Relaxed structures: CsHg2GaTe4

Films of CsHg2GaTe4 with (001) faces were cut to different thicknesses. Each has the bulk's composition, and bare surfaces. Indices refer to the conventional cell of the ordered crystal (I222). The in-plane lattice was held at the bulk's, and all atoms relaxed.

The (001) surface of CsHg2GaTe4 (I222), 4.7 Å film, relaxed in HSE06:
8
Lattice="7.1904 0 0 0 9.1979 0 0 0 16.2048" pbc="T T F"
Hg 3.595 0 6.466
Te 1.475 1.586 6.574
Te 5.715 7.612 6.574
Ga 0 0 8.102
Cs 3.595 4.599 8.102
Te 5.715 1.586 9.631
Te 1.475 7.612 9.631
Hg 3.595 0 9.739

The (001) surface of CsHg2GaTe4 (I222), 4.7 Å film, relaxed in PBEsol:
8
Lattice="7.1487 0 0 0 8.8483 0 0 0 16.2048" pbc="T T F"
Hg 3.574 0 6.531
Te 1.46 1.578 6.577
Te 5.689 7.27 6.577
Ga 0 0 8.102
Cs 3.574 4.424 8.102
Te 5.689 1.578 9.628
Te 1.46 7.27 9.628
Hg 3.574 0 9.673

The (001) surface of CsHg2GaTe4 (I222), 4.7 Å film, relaxed in r2SCAN:
8
Lattice="7.2103 0 0 0 9.1171 0 0 0 16.2048" pbc="T T F"
Hg 3.605 0 6.504
Te 1.476 1.585 6.579
Te 5.734 7.532 6.579
Ga 0 0 8.102
Cs 3.605 4.559 8.102
Te 5.734 1.585 9.625
Te 1.476 7.532 9.625
Hg 3.605 0 9.7

The (001) surface of CsHg2GaTe4 (I222), 9.4 Å film, relaxed in HSE06:
16
Lattice="7.1904 0 0 0 9.1979 0 0 0 20.9194" pbc="T T F"
Hg 3.595 0 6.292
Te 1.482 1.585 6.399
Te 5.709 7.613 6.399
Ga 0 0 7.9
Cs 3.595 4.599 8.084
Te 5.73 1.58 9.455
Te 1.46 7.618 9.455
Hg 3.595 0 9.59
Hg 0 4.599 11.329
Te 2.135 3.019 11.464
Te 5.055 6.179 11.464
Cs 0 0 12.836
Ga 3.595 4.599 13.019
Te 5.077 3.014 14.521
Te 2.113 6.184 14.521
Hg 0 4.599 14.628

The (001) surface of CsHg2GaTe4 (I222), 9.4 Å film, relaxed in PBEsol:
16
Lattice="7.1487 0 0 0 8.8483 0 0 0 20.9194" pbc="T T F"
Hg 3.574 0 6.593
Te 1.458 1.563 6.601
Te 5.69 7.286 6.601
Ga 0 0 8.121
Cs 3.574 4.424 8.085
Te 5.691 1.612 9.625
Te 1.457 7.237 9.625
Hg 3.574 0 9.76
Hg 0 4.424 11.159
Te 2.117 2.812 11.294
Te 5.032 6.036 11.294
Cs 0 0 12.835
Ga 3.574 4.424 12.798
Te 5.033 2.861 14.318
Hg 0 4.424 14.327
Te 2.116 5.987 14.318

The (001) surface of CsHg2GaTe4 (I222), 9.4 Å film, relaxed in r2SCAN:
16
Lattice="7.2103 0 0 0 9.1171 0 0 0 20.9194" pbc="T T F"
Hg 3.605 0 6.437
Te 1.478 1.577 6.495
Te 5.732 7.54 6.495
Ga 0 0 8.004
Cs 3.605 4.559 8.054
Te 5.741 1.597 9.529
Te 1.47 7.52 9.529
Hg 3.605 0 9.659
Hg 0 4.559 11.26
Te 2.136 2.962 11.39
Te 5.075 6.155 11.39
Cs 0 0 12.865
Ga 3.605 4.559 12.915
Te 5.083 2.982 14.424
Te 2.127 6.135 14.424
Hg 0 4.559 14.483

The (001) surface of CsHg2GaTe4 (I222), 14.1 Å film, relaxed in HSE06:
24
Lattice="7.1904 0 0 0 9.1979 0 0 0 25.6339" pbc="T T F"
Hg 3.595 0 6.186
Te 1.479 1.581 6.291
Te 5.711 7.617 6.291
Ga 0 0 7.8
Cs 3.595 4.599 7.93
Te 5.728 1.581 9.35
Te 1.462 7.617 9.35
Hg 3.595 0 9.482
Hg 0 4.599 11.157
Te 2.125 3.016 11.298
Te 5.065 6.182 11.298
Cs 0 0 12.817
Ga 3.595 4.599 12.817
Te 5.065 3.016 14.336
Te 2.125 6.182 14.336
Hg 0 4.599 14.477
Hg 3.595 0 16.152
Te 1.462 1.581 16.284
Te 5.728 7.617 16.284
Cs 3.595 4.599 17.704
Ga 0 0 17.834
Te 5.711 1.581 19.343
Te 1.479 7.617 19.343
Hg 3.595 0 19.448

The (001) surface of CsHg2GaTe4 (I222), 14.1 Å film, relaxed in PBEsol:
24
Lattice="7.1487 0 0 0 8.8483 0 0 0 25.6339" pbc="T T F"
Hg 3.574 0 6.589
Te 1.459 1.565 6.601
Te 5.69 7.283 6.601
Ga 0 0 8.118
Cs 3.574 4.424 8.084
Te 5.685 1.617 9.611
Te 1.464 7.231 9.611
Hg 3.574 0 9.756
Hg 0 4.424 11.214
Te 2.119 2.826 11.315
Te 5.029 6.022 11.315
Cs 0 0 12.817
Ga 3.574 4.424 12.817
Te 5.029 2.826 14.319
Te 2.119 6.022 14.319
Hg 0 4.424 14.42
Hg 3.574 0 15.878
Te 1.464 1.617 16.023
Te 5.685 7.231 16.023
Ga 0 0 17.516
Cs 3.574 4.424 17.55
Hg 3.574 0 19.045
Te 5.69 1.565 19.033
Te 1.459 7.283 19.033

The (001) surface of CsHg2GaTe4 (I222), 14.1 Å film, relaxed in r2SCAN:
24
Lattice="7.2103 0 0 0 9.1171 0 0 0 25.6339" pbc="T T F"
Hg 3.605 0 6.359
Te 1.477 1.576 6.418
Te 5.733 7.541 6.418
Ga 0 0 7.928
Cs 3.605 4.559 7.964
Te 5.738 1.6 9.447
Te 1.472 7.517 9.447
Hg 3.605 0 9.579
Hg 0 4.559 11.191
Te 2.132 2.966 11.309
Te 5.078 6.151 11.309
Cs 0 0 12.817
Ga 3.605 4.559 12.817
Te 5.078 2.966 14.325
Te 2.132 6.151 14.325
Hg 0 4.559 14.443
Hg 3.605 0 16.055
Te 1.472 1.6 16.187
Te 5.738 7.517 16.187
Ga 0 0 17.706
Cs 3.605 4.559 17.669
Te 5.733 1.576 19.216
Te 1.477 7.541 19.216
Hg 3.605 0 19.275

The (001) surface of CsHg2GaTe4 (I222), 18.9 Å film, relaxed in HSE06:
32
Lattice="7.1904 0 0 0 9.1979 0 0 0 30.3485" pbc="T T F"
Hg 3.595 0 6.099
Te 1.479 1.58 6.206
Te 5.711 7.618 6.206
Ga 0 0 7.714
Cs 3.595 4.599 7.834
Te 5.726 1.583 9.259
Te 1.464 7.615 9.259
Hg 3.595 0 9.397
Hg 0 4.599 11.059
Te 2.126 3.018 11.198
Te 5.064 6.18 11.198
Cs 0 0 12.689
Ga 3.595 4.599 12.72
Te 5.068 3.014 14.233
Te 2.123 6.184 14.233
Hg 0 4.599 14.372
Hg 3.595 0 15.976
Te 1.473 1.585 16.116
Te 5.718 7.613 16.116
Ga 0 0 17.628
Cs 3.595 4.599 17.66
Te 5.721 1.581 19.15
Te 1.469 7.617 19.15
Hg 3.595 0 19.289
Hg 0 4.599 20.951
Te 2.131 3.016 21.089
Te 5.06 6.182 21.089
Cs 0 0 22.515
Ga 3.595 4.599 22.634
Te 5.075 3.019 24.143
Te 2.116 6.179 24.143
Hg 0 4.599 24.249

The (001) surface of CsHg2GaTe4 (I222), 18.9 Å film, relaxed in PBEsol:
32
Lattice="7.1487 0 0 0 8.8483 0 0 0 30.3485" pbc="T T F"
Hg 3.574 0 6.582
Te 1.459 1.565 6.594
Te 5.69 7.284 6.594
Ga 0 0 8.111
Cs 3.574 4.424 8.077
Te 5.686 1.617 9.604
Te 1.463 7.232 9.604
Hg 3.574 0 9.748
Hg 0 4.424 11.205
Te 2.119 2.824 11.309
Te 5.03 6.024 11.309
Cs 0 0 12.814
Ga 3.574 4.424 12.81
Te 5.035 2.821 14.301
Te 2.113 6.027 14.301
Hg 0 4.424 14.41
Hg 3.574 0 15.938
Te 1.461 1.603 16.048
Te 5.688 7.245 16.048
Ga 0 0 17.539
Cs 3.574 4.424 17.534
Te 5.693 1.6 19.039
Te 1.456 7.249 19.039
Hg 3.574 0 19.144
Hg 0 4.424 20.6
Te 2.111 2.807 20.744
Te 5.037 6.041 20.744
Ga 3.574 4.424 22.238
Cs 0 0 22.271
Te 5.033 2.859 23.754
Hg 0 4.424 23.767
Te 2.116 5.989 23.754

The (001) surface of CsHg2GaTe4 (I222), 18.9 Å film, relaxed in r2SCAN:
32
Lattice="7.2103 0 0 0 9.1171 0 0 0 30.3485" pbc="T T F"
Hg 3.605 0 6.274
Te 1.477 1.577 6.334
Te 5.733 7.54 6.334
Ga 0 0 7.843
Cs 3.605 4.559 7.883
Te 5.738 1.6 9.362
Te 1.473 7.517 9.362
Hg 3.605 0 9.494
Hg 0 4.559 11.111
Te 2.133 2.966 11.23
Te 5.078 6.151 11.23
Cs 0 0 12.729
Ga 3.605 4.559 12.739
Te 5.081 2.964 14.241
Te 2.129 6.153 14.241
Hg 0 4.559 14.361
Hg 3.605 0 15.988
Te 1.476 1.595 16.108
Te 5.735 7.522 16.108
Ga 0 0 17.61
Cs 3.605 4.559 17.619
Te 5.738 1.592 19.119
Te 1.472 7.525 19.119
Hg 3.605 0 19.237
Hg 0 4.559 20.854
Te 2.133 2.959 20.986
Te 5.078 6.158 20.986
Cs 0 0 22.466
Ga 3.605 4.559 22.505
Te 5.083 2.982 24.015
Te 2.128 6.135 24.015
Hg 0 4.559 24.074
